TiVWNbO8 (Pmmm)

TiVWNbO8 was modelled from TiW2NbO8 (Pmmm; itself made from TiO2 by substitution) by replacing 50% of the W by V in an ordered pattern.

How was it computed?
PBEsol: plane-wave DFT (Quantum ESPRESSO), gave the structure
PBE+U: plane-wave DFT (VASP; U = 3 eV on Ti d, U = 3.1 eV on V d), at the PBEsol geometry
SevenNet-l3i5: machine-learned potential, relaxed for itself
rSCAN: meta-GGA DFT (GPAW), relaxed for itself

Computing times, on virtual CPUs of a shared server
Method | k-points | One run
PBEsol (Quantum ESPRESSO) | 11×5×5 | 7.4 min on 16 CPUs
PBE+U (VASP) | 11×5×5 | not given
rSCAN (GPAW) | 11×5×5 | not given
SevenNet-l3i5 | n/a | under 1 s on 1 CPU
One run is the wall time to compute the 12-atom cell from scratch, at fixed geometry with those k-points, plus any analysis of its bands, orbitals and charges, which differs between methods.

A machine-learned potential finds that this structure, once disturbed, distorts and gains at least 6 meV per atom. The density of states is a broadened average over interpolated bands, and can be 20% or more from the value at the Fermi level itself. PBEsol often misses the gap of magnetic compounds like this one. The spins were started parallel, and another order may lie lower.

What does the calculation predict?
Property | Method and value
Formation energy (eV/atom) | PBEsol gives −2.541
Spin moment per atom (μB) | PBEsol gives 0.19, PBE+U gives 0.23, rSCAN gives 0.25
Volume per atom (Å³) | PBEsol gives 10.71, SevenNet-l3i5 gives 11.56
Bulk modulus (GPa) | SevenNet-l3i5 gives 208
Density of states within 0.4 eV of E_F (states/eV per atom) | PBEsol gives 0.52, PBE+U gives 0.36, rSCAN gives 0.42

It has no band gap in PBEsol.

What is known of its stability?
At 0 K, SevenNet-l3i5 finds it unstable, with imaginary vibration at the zone centre (down to 79i cm⁻¹).

Where are the atoms?
The crystal is orthorhombic (Pmmm). Its primitive cell in fractional coordinates:
a, b, c = 2.89, 6.752, 6.587 Å; α, β, γ = 90°, 90°, 90°
O 0.5 0 0.3011
O 0 0.2946 0.5
O 0 0.7054 0.5
O 0.5 0 0.6989
O 0.5 0.5 0.7952
O 0 0.7904 0
O 0 0.2096 0
O 0.5 0.5 0.2048
Ti 0 0.5 0
Nb 0.5 0 0
V 0 0 0.5
W 0.5 0.5 0.5